Relaxed structures: La2TiIr3Si4

In La2TiIr3Si4, one Si atom in 12 (site 2 of 3) was replaced by Zn, As or In. All runs used one cell of 30 atoms, in which the atoms and the lattice relaxed.

La2TiIr3Si4 (C222), relaxed in r2SCAN (our DFT code):
{"group": "C222", "cell": {"a": 5.914, "b": 5.928, "c": 10.378}, "sites": [["Ir", "2b", 0, 0.5, 0], ["Ir", "4k", 0.25, 0.25, 0.6189], ["La", "4k", 0.25, 0.25, 0.2575], ["Si", "2c", 0, 0.5, 0.5], ["Si", "2d", 0, 0, 0.5], ["Si", "4k", 0.25, 0.25, 0.859], ["Ti", "2a", 0, 0, 0]]}

La2TiIr3Si4 (C222), relaxed in PBEsol (our DFT code):
{"group": "C222", "cell": {"a": 5.872, "b": 5.886, "c": 10.3}, "sites": [["Ir", "2b", 0, 0.5, 0], ["Ir", "4k", 0.25, 0.25, 0.6202], ["La", "4k", 0.25, 0.25, 0.2575], ["Si", "2c", 0, 0.5, 0.5], ["Si", "2d", 0, 0, 0.5], ["Si", "4k", 0.25, 0.25, 0.8588], ["Ti", "2a", 0, 0, 0]]}

La2TiIr3Si4 (C222), relaxed in vdW-DF2 (VASP):
{"group": "C222", "cell": {"a": 6.092, "b": 6.1, "c": 10.598}, "sites": [["Ir", "2b", 0, 0.5, 0], ["Ir", "4k", 0.25, 0.25, 0.6184], ["La", "4k", 0.25, 0.25, 0.2559], ["Si", "2c", 0, 0.5, 0.5], ["Si", "2d", 0, 0, 0.5], ["Si", "4k", 0.25, 0.25, 0.8608], ["Ti", "2a", 0, 0, 0]]}

Zn substituting for Si (site 2 of 3) in La2TiIr3Si4 (C222), 1 in 12, relaxed in r2SCAN (our DFT code):
{"group": "C222", "cell": {"a": 5.924, "b": 17.774, "c": 10.403}, "sites": [["Ir", "2b", 0, 0.5, 0], ["Ir", "4g", 0, 0.1668, 0], ["Ir", "4k", 0.25, 0.25, 0.6191], ["Ir", "8l", 0.2375, 0.413, 0.3769], ["La", "4k", 0.25, 0.25, 0.2563], ["La", "8l", 0.2486, 0.0833, 0.7433], ["Si", "2c", 0, 0.5, 0.5], ["Si", "4h", 0, 0.1644, 0.5], ["Si", "4h", 0, 0.3305, 0.5], ["Si", "4k", 0.25, 0.25, 0.8588], ["Si", "8l", 0.2497, 0.4169, 0.1395], ["Ti", "2a", 0, 0, 0], ["Ti", "4g", 0, 0.3326, 0], ["Zn", "2d", 0, 0, 0.5]]}

Zn substituting for Si (site 2 of 3) in La2TiIr3Si4 (C222), 1 in 12, relaxed in PBEsol (our DFT code):
{"group": "C222", "cell": {"a": 5.879, "b": 17.631, "c": 10.339}, "sites": [["Ir", "2b", 0, 0.5, 0], ["Ir", "4g", 0, 0.1669, 0], ["Ir", "4k", 0.25, 0.25, 0.6199], ["Ir", "8l", 0.2377, 0.4134, 0.3753], ["La", "4k", 0.25, 0.25, 0.2569], ["La", "8l", 0.2483, 0.0832, 0.7433], ["Si", "2c", 0, 0.5, 0.5], ["Si", "4h", 0, 0.1641, 0.5], ["Si", "4h", 0, 0.331, 0.5], ["Si", "4k", 0.25, 0.25, 0.858], ["Si", "8l", 0.2494, 0.4167, 0.1393], ["Ti", "2a", 0, 0, 0], ["Ti", "4g", 0, 0.3322, 0], ["Zn", "2d", 0, 0, 0.5]]}

Zn substituting for Si (site 2 of 3) in La2TiIr3Si4 (C222), 1 in 12, relaxed in vdW-DF2 (VASP):
{"group": "C222", "cell": {"a": 6.098, "b": 18.301, "c": 10.644}, "sites": [["Ir", "2b", 0, 0.5, 0], ["Ir", "4g", 0, 0.1668, 0], ["Ir", "4k", 0.25, 0.25, 0.6187], ["Ir", "8l", 0.2358, 0.4126, 0.3762], ["La", "4k", 0.25, 0.25, 0.2544], ["La", "8l", 0.2487, 0.0834, 0.7454], ["Si", "2c", 0, 0.5, 0.5], ["Si", "4h", 0, 0.1639, 0.5], ["Si", "4h", 0, 0.3301, 0.5], ["Si", "4k", 0.25, 0.25, 0.8606], ["Si", "8l", 0.2495, 0.4169, 0.1374], ["Ti", "2a", 0, 0, 0], ["Ti", "4g", 0, 0.3325, 0], ["Zn", "2d", 0, 0, 0.5]]}

Zn substituting for Si (site 2 of 3) in La2TiIr3Si4 (C222), 1 in 12, relaxed in HSE06 (our DFT code):
{"group": "C222", "cell": {"a": 5.895, "b": 17.696, "c": 10.397}, "sites": [["Ir", "2b", 0, 0.5, 0], ["Ir", "4g", 0, 0.1671, 0], ["Ir", "4k", 0.25, 0.25, 0.6188], ["Ir", "8l", 0.2365, 0.4128, 0.3773], ["La", "4k", 0.25, 0.25, 0.2564], ["La", "8l", 0.2488, 0.0836, 0.7438], ["Si", "2c", 0, 0.5, 0.5], ["Si", "4h", 0, 0.1645, 0.5], ["Si", "4h", 0, 0.3301, 0.5], ["Si", "4k", 0.25, 0.25, 0.8575], ["Si", "8l", 0.25, 0.417, 0.1405], ["Ti", "2a", 0, 0, 0], ["Ti", "4g", 0, 0.3324, 0], ["Zn", "2d", 0, 0, 0.5]]}

As substituting for Si (site 2 of 3) in La2TiIr3Si4 (C222), 1 in 12, relaxed in r2SCAN (our DFT code):
{"group": "C222", "cell": {"a": 5.959, "b": 17.837, "c": 10.33}, "sites": [["As", "2d", 0, 0, 0.5], ["Ir", "2b", 0, 0.5, 0], ["Ir", "4g", 0, 0.1652, 0], ["Ir", "4k", 0.25, 0.25, 0.623], ["Ir", "8l", 0.2438, 0.4129, 0.3839], ["La", "4k", 0.25, 0.25, 0.253], ["La", "8l", 0.2487, 0.0832, 0.74], ["Si", "2c", 0, 0.5, 0.5], ["Si", "4h", 0, 0.1707, 0.5], ["Si", "4h", 0, 0.33, 0.5], ["Si", "4k", 0.25, 0.25, 0.8637], ["Si", "8l", 0.2492, 0.4173, 0.143], ["Ti", "2a", 0, 0, 0], ["Ti", "4g", 0, 0.336, 0]]}

As substituting for Si (site 2 of 3) in La2TiIr3Si4 (C222), 1 in 12, relaxed in PBEsol (our DFT code):
{"group": "C222", "cell": {"a": 5.915, "b": 17.709, "c": 10.251}, "sites": [["As", "2d", 0, 0, 0.5], ["Ir", "2b", 0, 0.5, 0], ["Ir", "4g", 0, 0.1652, 0], ["Ir", "4k", 0.25, 0.25, 0.624], ["Ir", "8l", 0.2445, 0.4133, 0.3823], ["La", "4k", 0.25, 0.25, 0.2533], ["La", "8l", 0.2491, 0.0833, 0.7404], ["Si", "2c", 0, 0.5, 0.5], ["Si", "4h", 0, 0.1703, 0.5], ["Si", "4h", 0, 0.3302, 0.5], ["Si", "4k", 0.25, 0.25, 0.8633], ["Si", "8l", 0.2496, 0.4173, 0.143], ["Ti", "2a", 0, 0, 0], ["Ti", "4g", 0, 0.3359, 0]]}

As substituting for Si (site 2 of 3) in La2TiIr3Si4 (C222), 1 in 12, relaxed in vdW-DF2 (VASP):
{"group": "C222", "cell": {"a": 6.139, "b": 18.386, "c": 10.558}, "sites": [["As", "2d", 0, 0, 0.5], ["Ir", "2b", 0, 0.5, 0], ["Ir", "4g", 0, 0.1649, 0], ["Ir", "4k", 0.25, 0.25, 0.6227], ["Ir", "8l", 0.2393, 0.4115, 0.3834], ["La", "4k", 0.25, 0.25, 0.2512], ["La", "8l", 0.2482, 0.083, 0.7416], ["Si", "2c", 0, 0.5, 0.5], ["Si", "4h", 0, 0.1702, 0.5], ["Si", "4h", 0, 0.3292, 0.5], ["Si", "4k", 0.25, 0.25, 0.8653], ["Si", "8l", 0.2484, 0.4174, 0.1406], ["Ti", "2a", 0, 0, 0], ["Ti", "4g", 0, 0.3357, 0]]}

As substituting for Si (site 2 of 3) in La2TiIr3Si4 (C222), 1 in 12, relaxed in HSE06 (our DFT code):
{"group": "C222", "cell": {"a": 5.927, "b": 17.737, "c": 10.32}, "sites": [["As", "2d", 0, 0, 0.5], ["Ir", "2b", 0, 0.5, 0], ["Ir", "4g", 0, 0.1649, 0], ["Ir", "4k", 0.25, 0.25, 0.6225], ["Ir", "8l", 0.2443, 0.4131, 0.3847], ["La", "4k", 0.25, 0.25, 0.2534], ["La", "8l", 0.2487, 0.0832, 0.7396], ["Si", "2c", 0, 0.5, 0.5], ["Si", "4h", 0, 0.1705, 0.5], ["Si", "4h", 0, 0.3301, 0.5], ["Si", "4k", 0.25, 0.25, 0.863], ["Si", "8l", 0.249, 0.4173, 0.1446], ["Ti", "2a", 0, 0, 0], ["Ti", "4g", 0, 0.3366, 0]]}

In substituting for Si (site 2 of 3) in La2TiIr3Si4 (C222), 1 in 12, relaxed in r2SCAN (our DFT code):
{"group": "C222", "cell": {"a": 5.952, "b": 17.938, "c": 10.402}, "sites": [["In", "2d", 0, 0, 0.5], ["Ir", "2b", 0, 0.5, 0], ["Ir", "4g", 0, 0.1657, 0], ["Ir", "4k", 0.25, 0.25, 0.623], ["Ir", "8l", 0.2257, 0.4091, 0.3765], ["La", "4k", 0.25, 0.25, 0.251], ["La", "8l", 0.247, 0.0843, 0.7462], ["Si", "2c", 0, 0.5, 0.5], ["Si", "4h", 0, 0.1676, 0.5], ["Si", "4h", 0, 0.3259, 0.5], ["Si", "4k", 0.25, 0.25, 0.8628], ["Si", "8l", 0.2487, 0.4176, 0.1398], ["Ti", "2a", 0, 0, 0], ["Ti", "4g", 0, 0.334, 0]]}

In substituting for Si (site 2 of 3) in La2TiIr3Si4 (C222), 1 in 12, relaxed in PBEsol (our DFT code):
{"group": "C222", "cell": {"a": 5.909, "b": 17.795, "c": 10.334}, "sites": [["In", "2d", 0, 0, 0.5], ["Ir", "2b", 0, 0.5, 0], ["Ir", "4g", 0, 0.1659, 0], ["Ir", "4k", 0.25, 0.25, 0.6237], ["Ir", "8l", 0.2263, 0.4094, 0.3747], ["La", "4k", 0.25, 0.25, 0.2516], ["La", "8l", 0.247, 0.0842, 0.7463], ["Si", "2c", 0, 0.5, 0.5], ["Si", "4h", 0, 0.1671, 0.5], ["Si", "4h", 0, 0.3266, 0.5], ["Si", "4k", 0.25, 0.25, 0.8621], ["Si", "8l", 0.2489, 0.4175, 0.1394], ["Ti", "2a", 0, 0, 0], ["Ti", "4g", 0, 0.3337, 0]]}

In substituting for Si (site 2 of 3) in La2TiIr3Si4 (C222), 1 in 12, relaxed in vdW-DF2 (VASP):
{"group": "C222", "cell": {"a": 6.127, "b": 18.452, "c": 10.656}, "sites": [["In", "2d", 0, 0, 0.5], ["Ir", "2b", 0, 0.5, 0], ["Ir", "4g", 0, 0.166, 0], ["Ir", "4k", 0.25, 0.25, 0.6216], ["Ir", "8l", 0.2255, 0.4089, 0.3748], ["La", "4k", 0.25, 0.25, 0.2498], ["La", "8l", 0.2472, 0.0841, 0.7485], ["Si", "2c", 0, 0.5, 0.5], ["Si", "4h", 0, 0.1671, 0.5], ["Si", "4h", 0, 0.3268, 0.5], ["Si", "4k", 0.25, 0.25, 0.8632], ["Si", "8l", 0.2483, 0.4174, 0.1368], ["Ti", "2a", 0, 0, 0], ["Ti", "4g", 0, 0.3331, 0]]}

In substituting for Si (site 2 of 3) in La2TiIr3Si4 (C222), 1 in 12, relaxed in HSE06 (our DFT code):
{"group": "C222", "cell": {"a": 5.921, "b": 17.888, "c": 10.375}, "sites": [["In", "2d", 0, 0, 0.5], ["Ir", "2b", 0, 0.5, 0], ["Ir", "4g", 0, 0.165, 0], ["Ir", "4k", 0.25, 0.25, 0.6238], ["Ir", "8l", 0.2228, 0.4087, 0.3787], ["La", "4k", 0.25, 0.25, 0.2498], ["La", "8l", 0.2452, 0.0846, 0.7459], ["Si", "2c", 0, 0.5, 0.5], ["Si", "4h", 0, 0.1679, 0.5], ["Si", "4h", 0, 0.3242, 0.5], ["Si", "4k", 0.25, 0.25, 0.8632], ["Si", "8l", 0.2486, 0.4182, 0.1421], ["Ti", "2a", 0, 0, 0], ["Ti", "4g", 0, 0.3349, 0]]}
